Relaxed structures: HfZrO4

In HfZrO4, every Zr atom was replaced by Ti or Sn. Each began in the structure of HfZrO4, and the atoms and the lattice relaxed within its symmetry.

HfZrO4 (R-3m), unstable to distortion according to a learned potential, relaxed in PBEsol (Quantum ESPRESSO):
{"group": "R-3m", "cell": {"a": 3.572, "c": 17.504}, "sites": [["Hf", "3a", 0, 0, 0], ["O", "6c", 0, 0, 0.1245], ["O", "6c", 0, 0, 0.3745], ["Zr", "3b", 0, 0, 0.5]]}

HfTiO4 (R-3m), unstable to distortion according to a learned potential, relaxed in PBEsol (Quantum ESPRESSO):
{"group": "R-3m", "cell": {"a": 3.5, "c": 16.797}, "sites": [["Hf", "3a", 0, 0, 0], ["O", "6c", 0, 0, 0.1294], ["O", "6c", 0, 0, 0.3781], ["Ti", "3b", 0, 0, 0.5]]}

HfTiO4 (R-3m), held on the lattice of HfZrO4, relaxed in PBEsol (Quantum ESPRESSO):
{"group": "R-3m", "cell": {"a": 3.572, "c": 17.504}, "sites": [["Hf", "3a", 0, 0, 0], ["O", "6c", 0, 0, 0.1283], ["O", "6c", 0, 0, 0.378], ["Ti", "3b", 0, 0, 0.5]]}
